Relaxed structures: NiCu8

In NiCu8, a fraction x of the Cu atoms was replaced by Ru. Every composition used one cell of 9 atoms with 8 of these sites, and the atoms and the lattice relaxed.

NiCu6Ru2 (Immm), relaxed in PBEsol (VASP):
{"group": "Immm", "cell": {"a": 3.698, "b": 7.447, "c": 7.738}, "sites": [["Cu", "4i", 0, 0, 0.3195], ["Cu", "8l", 0, 0.333, 0.3378], ["Ni", "2a", 0, 0, 0], ["Ru", "4g", 0, 0.3413, 0]]}

NiCu3Ru5 (Imm2), relaxed in PBEsol (VASP):
{"group": "Imm2", "cell": {"a": 3.641, "b": 7.928, "c": 7.764}, "sites": [["Cu", "2a", 0, 0, 0.3294], ["Cu", "4d", 0, 0.3383, 0.3361], ["Ni", "2a", 0, 0, 0.0016], ["Ru", "2a", 0, 0, 0.6582], ["Ru", "4d", 0, 0.3318, 0.0019], ["Ru", "4d", 0, 0.3331, 0.6674]]}

NiCu2Ru6 (Immm), relaxed in PBEsol (VASP):
{"group": "Immm", "cell": {"a": 3.628, "b": 7.802, "c": 8.044}, "sites": [["Cu", "4i", 0, 0, 0.3335], ["Ni", "2a", 0, 0, 0], ["Ru", "4g", 0, 0.3278, 0], ["Ru", "8l", 0, 0.3325, 0.3347]]}

NiRu8 (I4/mmm), relaxed in r2SCAN (VASP):
{"group": "I4/mmm", "cell": {"a": 7.984, "c": 3.756}, "sites": [["Ni", "2a", 0, 0, 0], ["Ru", "8h", 0.1663, 0.1663, 0.5], ["Ru", "8i", 0, 0.3343, 0]]}
